Relaxed structures: BaCaPt2Ga2

Films of BaCaPt2Ga2 with (11-20) faces were cut to different thicknesses. Each has the bulk's composition, and bare surfaces. The in-plane lattice was held at the bulk's, and all atoms relaxed.

BaCaPt2Ga2 (P-3m1), relaxed in PBEsol:
{"group": "P-3m1", "cell": {"a": 4.404, "c": 8.077}, "sites": [["Ba", "1a", 0, 0, 0], ["Ca", "1b", 0, 0, 0.5], ["Ga", "2d", "1/3", "2/3", 0.7051], ["Pt", "2d", "1/3", "2/3", 0.2922]]}

BaCaPt2Ga2 (P-3m1), relaxed in r2SCAN+D3(BJ):
{"group": "P-3m1", "cell": {"a": 4.385, "c": 8.287}, "sites": [["Ba", "1a", 0, 0, 0], ["Ca", "1b", 0, 0, 0.5], ["Ga", "2d", "1/3", "2/3", 0.7094], ["Pt", "2d", "1/3", "2/3", 0.289]]}

The (11-20) surface of BaCaPt2Ga2 (P-3m1), 4.4 Å film, relaxed in r2SCAN:
12
Lattice="8.4257 0 0 0 7.6115 0 0 0 15.2019" pbc="T T F"
Ca 4.213 3.806 6.109
Ga 3.072 0.796 6.203
Ga 5.354 6.815 6.203
Ba 0 3.806 6.918
Pt 5.734 1.477 7.111
Pt 2.692 6.134 7.111
Pt 2.692 2.329 8.091
Pt 5.734 5.283 8.091
Ba 0 0 8.283
Ga 5.354 3.009 8.999
Ga 3.072 4.602 8.999
Ca 4.213 0 9.092

The (11-20) surface of BaCaPt2Ga2 (P-3m1), 4.4 Å film, relaxed in PBEsol:
12
Lattice="8.0772 0 0 0 7.6284 0 0 0 15.2019" pbc="T T F"
Ca 4.039 3.814 6.099
Ga 2.95 0.819 6.195
Ga 5.127 6.809 6.195
Ba 0 3.814 6.98
Pt 5.478 1.479 7.085
Pt 2.599 6.149 7.085
Pt 2.599 2.335 8.117
Pt 5.478 5.293 8.117
Ba 0 0 8.221
Ga 5.127 2.995 9.007
Ga 2.95 4.633 9.007
Ca 4.039 0 9.103

The (11-20) surface of BaCaPt2Ga2 (P-3m1), 4.4 Å film, relaxed in r2SCAN+D3(BJ):
12
Lattice="8.288 0 0 0 7.595 0 0 0 15.2019" pbc="T T F"
Ca 4.144 3.798 6.096
Ga 3.017 0.805 6.197
Ga 5.271 6.79 6.197
Ba 0 3.798 6.888
Pt 5.64 1.475 7.097
Pt 2.648 6.12 7.097
Pt 2.648 2.322 8.105
Pt 5.64 5.273 8.105
Ba 0 0 8.314
Ga 5.271 2.992 9.005
Ga 3.017 4.603 9.005
Ca 4.144 0 9.106

The (11-20) surface of BaCaPt2Ga2 (P-3m1), 6.6 Å film, relaxed in r2SCAN:
18
Lattice="8.4257 0 0 0 7.6115 0 0 0 17.4038" pbc="T T F"
Ga 2.809 1.178 6.453
Ba 0 3.806 6.481
Ga 5.617 6.433 6.453
Pt 5.531 1.301 6.647
Pt 2.895 6.31 6.647
Ca 4.213 3.806 6.722
Ba 0 0 8.702
Ca 4.213 0 8.702
Pt 2.321 2.496 8.702
Ga 6.222 2.511 8.702
Ga 2.204 5.1 8.702
Pt 6.105 5.115 8.702
Ca 4.213 3.806 10.682
Pt 5.531 1.301 10.757
Pt 2.895 6.31 10.757
Ba 0 3.806 10.923
Ga 2.809 1.178 10.95
Ga 5.617 6.433 10.95

The (11-20) surface of BaCaPt2Ga2 (P-3m1), 6.6 Å film, relaxed in PBEsol:
18
Lattice="8.0772 0 0 0 7.6284 0 0 0 17.4038" pbc="T T F"
Ga 2.69 1.177 6.438
Ga 5.387 6.451 6.438
Ba 0 3.814 6.516
Pt 5.335 1.307 6.635
Ca 4.039 3.814 6.638
Pt 2.743 6.322 6.635
Ba 0 0 8.702
Ca 4.039 0 8.702
Pt 2.246 2.505 8.702
Ga 5.902 2.544 8.702
Ga 2.176 5.084 8.702
Pt 5.831 5.124 8.702
Pt 5.335 1.307 10.769
Ca 4.039 3.814 10.766
Pt 2.743 6.322 10.769
Ba 0 3.814 10.888
Ga 2.69 1.177 10.966
Ga 5.387 6.451 10.966

The (11-20) surface of BaCaPt2Ga2 (P-3m1), 6.6 Å film, relaxed in r2SCAN+D3(BJ):
18
Lattice="8.288 0 0 0 7.595 0 0 0 17.4038" pbc="T T F"
Ga 2.762 1.174 6.436
Ga 5.526 6.421 6.436
Ba 0 3.798 6.451
Pt 5.472 1.303 6.644
Pt 2.816 6.292 6.644
Ca 4.144 3.798 6.695
Ba 0 0 8.702
Ca 4.144 0 8.702
Pt 2.289 2.484 8.702
Ga 6.114 2.525 8.702
Ga 2.174 5.07 8.702
Pt 5.999 5.111 8.702
Ca 4.144 3.798 10.709
Pt 5.472 1.303 10.759
Pt 2.816 6.292 10.759
Ga 2.762 1.174 10.967
Ba 0 3.798 10.953
Ga 5.526 6.421 10.967

The (11-20) surface of BaCaPt2Ga2 (P-3m1), 8.8 Å film, relaxed in r2SCAN:
24
Lattice="8.4257 0 0 0 7.6115 0 0 0 19.6058" pbc="T T F"
Ba 0 3.806 6.372
Ga 3.051 1.088 6.559
Ga 5.374 6.523 6.559
Ca 4.213 3.806 6.667
Pt 5.649 1.345 6.85
Pt 2.777 6.266 6.85
Ba 0 0 8.345
Pt 2.253 2.473 8.556
Pt 6.173 5.139 8.556
Ga 6.373 2.604 8.805
Ga 2.053 5.007 8.805
Ca 4.213 0 9.131
Ca 4.213 3.806 10.475
Ga 2.053 1.201 10.801
Ga 6.373 6.41 10.801
Pt 6.173 1.333 11.049
Pt 2.253 6.279 11.049
Ba 0 3.806 11.261
Pt 2.777 2.461 12.756
Pt 5.649 5.151 12.756
Ca 4.213 0 12.939
Ga 5.374 2.717 13.047
Ga 3.051 4.894 13.047
Ba 0 0 13.234

The (11-20) surface of BaCaPt2Ga2 (P-3m1), 8.8 Å film, relaxed in PBEsol:
24
Lattice="8.0772 0 0 0 7.6284 0 0 0 19.6058" pbc="T T F"
Ba 0 3.814 6.291
Ga 2.978 1.04 6.589
Ga 5.099 6.588 6.589
Ca 4.039 3.814 6.771
Pt 5.494 1.41 6.941
Pt 2.583 6.219 6.941
Ba 0 0 8.101
Pt 2.027 2.446 8.535
Pt 6.05 5.183 8.535
Ga 6.339 2.67 8.88
Ga 1.739 4.958 8.88
Ca 4.039 0 9.215
Ca 4.039 3.814 10.391
Ga 1.739 1.144 10.726
Ga 6.339 6.484 10.726
Pt 6.05 1.369 11.07
Pt 2.027 6.26 11.07
Ba 0 3.814 11.504
Pt 2.583 2.404 12.664
Pt 5.494 5.224 12.664
Ca 4.039 0 12.834
Ga 5.099 2.774 13.017
Ga 2.978 4.854 13.017
Ba 0 0 13.315

The (11-20) surface of BaCaPt2Ga2 (P-3m1), 8.8 Å film, relaxed in r2SCAN+D3(BJ):
24
Lattice="8.288 0 0 0 7.595 0 0 0 19.6058" pbc="T T F"
Ba 0 3.798 6.337
Ga 2.994 1.085 6.539
Ga 5.294 6.51 6.539
Ca 4.144 3.798 6.671
Pt 5.582 1.349 6.838
Pt 2.706 6.246 6.838
Ba 0 0 8.333
Pt 2.211 2.46 8.563
Pt 6.077 5.135 8.563
Ga 6.279 2.607 8.804
Ga 2.009 4.988 8.804
Ca 4.144 0 9.118
Ca 4.144 3.798 10.488
Ga 2.009 1.191 10.802
Ga 6.279 6.404 10.802
Pt 6.077 1.338 11.043
Pt 2.211 6.257 11.043
Ba 0 3.798 11.273
Pt 2.706 2.449 12.767
Pt 5.582 5.146 12.767
Ca 4.144 0 12.935
Ga 5.294 2.712 13.066
Ga 2.994 4.883 13.066
Ba 0 0 13.268
